Relaxed structures: TaWN2

Films of TaWN2 with (11-20) faces were cut to different thicknesses. Each has the bulk's composition, and bare surfaces. The in-plane lattice was held at the bulk's, and all atoms relaxed.

TaWN2 (P-6m2), relaxed in PBE (VASP):
{"group": "P-6m2", "cell": {"a": 2.913, "c": 5.797}, "sites": [["N", "2i", "2/3", "1/3", 0.253], ["Ta", "1a", 0, 0, 0], ["W", "1b", 0, 0, 0.5]]}

The (11-20) surface of TaWN2 (P-6m2), 4.4 Å film, relaxed in PBE (VASP):
12
Lattice="5.7966 0 0 0 5.0451 0 0 0 15.9128" pbc="T T F"
Ta 0 2.621 6.573
N 1.461 4.137 6.598
N 4.336 4.137 6.598
W 2.898 2.655 6.739
W 2.898 0.046 7.956
N 1.347 1.604 7.956
N 4.45 1.604 7.956
Ta 0 4.963 7.956
W 2.898 2.655 9.173
Ta 0 2.621 9.34
N 1.461 4.137 9.314
N 4.336 4.137 9.314

The (11-20) surface of TaWN2 (P-6m2), 5.8 Å film, relaxed in PBE (VASP):
16
Lattice="5.7966 0 0 0 5.0451 0 0 0 17.3692" pbc="T T F"
Ta 0 2.619 6.571
N 1.479 4.106 6.619
N 4.317 4.106 6.619
W 2.898 2.638 6.71
W 2.898 0.029 7.877
N 1.448 1.665 7.936
N 4.349 1.665 7.936
Ta 0 5.032 7.9
N 1.448 4.188 9.433
N 4.349 4.188 9.433
Ta 0 2.51 9.469
W 2.898 2.552 9.492
W 2.898 0.116 10.659
Ta 0 0.097 10.798
N 1.479 1.584 10.75
N 4.317 1.584 10.75

The (11-20) surface of TaWN2 (P-6m2), 7.3 Å film, relaxed in PBE (VASP):
20
Lattice="5.7966 0 0 0 5.0451 0 0 0 18.8255" pbc="T T F"
Ta 0 2.616 6.555
N 1.487 4.115 6.625
N 4.31 4.115 6.625
W 2.898 2.643 6.673
W 2.898 0.021 7.919
Ta 0 5.028 7.89
N 1.476 1.661 7.958
N 4.321 1.661 7.958
Ta 0 2.517 9.413
W 2.898 2.503 9.413
N 1.484 4.217 9.413
N 4.312 4.217 9.413
W 2.898 0.021 10.906
N 1.476 1.661 10.867
N 4.321 1.661 10.867
Ta 0 5.028 10.936
W 2.898 2.643 12.153
N 1.487 4.115 12.2
N 4.31 4.115 12.2
Ta 0 2.616 12.271

The (11-20) surface of TaWN2 (P-6m2), 8.7 Å film, relaxed in PBE (VASP):
24
Lattice="5.7966 0 0 0 5.0451 0 0 0 20.2819" pbc="T T F"
Ta 0 2.615 6.547
N 1.485 4.11 6.62
N 4.311 4.11 6.62
W 2.898 2.639 6.688
W 2.898 0.026 7.903
Ta 0 5.035 7.876
N 1.475 1.665 7.967
N 4.322 1.665 7.967
Ta 0 2.517 9.412
N 1.482 4.207 9.418
N 4.315 4.207 9.418
W 2.898 2.519 9.452
W 2.898 5.042 10.83
N 1.482 1.685 10.864
N 4.315 1.685 10.864
Ta 0 5.04 10.87
N 1.475 4.187 12.315
N 4.322 4.187 12.315
Ta 0 2.512 12.406
W 2.898 2.548 12.379
W 2.898 0.117 13.593
Ta 0 0.093 13.735
N 1.485 1.587 13.662
N 4.311 1.587 13.662
